Cr2Ti2O7 (C2/m)

The starting structure is that of Mn2V2O7 (C2/m), with V replaced by Cr, and Mn replaced by Ti.

Method
VASP relaxed the atoms and the lattice in PBE+U, with PBE PAW potentials (O, Ti_pv, Cr_pv), a 520 eV cutoff, Gaussian smearing of 0.05 eV, U = 3.7 eV on Cr d and 5×5×4 k-points along the computed cell's own vectors. r2SCAN was run once at that geometry, with no U, from the same starting spins. Its potential for Cr has the 3p shell in the core. The spins are collinear and spin–orbit coupling is left out, so no moment has an orbital part. An atom's moment is the part within a sphere round it, so the atoms' moments needn't add up to the cell's. In a test, such moments on V to Ni lay typically 0.2 to 0.4 μB from measured ordered moments. In a test, a search of spin orders like the one below ended with antiparallel spins for three in four known antiferromagnets, and with parallel ones for seven in eight ferromagnets.

Computing times, on virtual CPUs of a shared server
Method | k-points | Work | Runs | Total CPU time
PBE+U (VASP) | 5×5×4 | 1 cell of 11 atoms, relaxed | 11 | 1.7 h
r2SCAN (VASP) | 5×5×4 | 1 cell of 11 atoms, fixed geometry | 1 | 15 min
A total includes any relaxation, mostly from another method's geometry, and further runs for band edges, spin states, other properties or references, whose cells and meshes can differ.

A machine-learned potential finds that the relaxed structure, once disturbed, distorts and gains about 192 meV per atom or more. The PBE+U formation energy is against the pure elements, each relaxed by the same method but with no U on Cr. It includes the fitted corrections of Wang et al. (2021) that the Materials Project uses: −0.687 eV for each O and −1.999 eV for each Cr. In a test on known compounds, such values lay typically 0.05 eV per atom from measured enthalpies, and over 0.18 in one case of ten. It doesn't show whether the crystal is stable against other compounds.

Structure
The crystal is monoclinic (C2/m). Its 11-atom cell in POSCAR format:
Cr2Ti2O7
1.0
3.0222 -4.2492 0.0022
3.0222 4.2492 0.0022
-0.9645 0 5.3904
O Ti Cr
7 2 2
Direct
0.5 0.5 0.5
0.0997 0.4613 0.8232
0.5387 0.9003 0.1768
0.4613 0.0997 0.8232
0.9003 0.5387 0.1768
0.0574 0.0574 0.243
0.9426 0.9426 0.757
0.1848 0.8152 0
0.8152 0.1848 0
0.7603 0.7603 0.3917
0.2397 0.2397 0.6083

Spin moments in μB, in the same order of atoms:
PBE+U: 0.00 0.02 −0.02 0.02 −0.02 0.00 0.00 0.00 0.00 2.77 −2.77
r2SCAN: 0.00 0.02 −0.02 0.02 −0.02 0.00 0.00 0.00 0.00 2.61 −2.61

Results
Net spin moment of the 11-atom cell: PBE+U gives 0.00 μB, r2SCAN gives 0.00 μB
Formation energy: PBE+U gives −2.738 eV/atom
Volume: PBE+U gives 12.59 Å³ per atom

In PBE+U the state given has antiparallel spins that cancel, and a gap at the computed k-points. Its spins started with sizes of 4 μB on Cr. The crystal was first relaxed from a start with parallel spins, and two other patterns of signs were then tried at that geometry. The lower lay 67 meV per atom of Cr below the first state, so it was relaxed in its turn and is the one given. The first had parallel spins, with a net moment of 6.00 μB for this cell. An order that wasn't tried may lie lower. The relaxation kept the symmetry of the atoms and their starting spins. Any distortions of under 0.02 Å were then averaged out.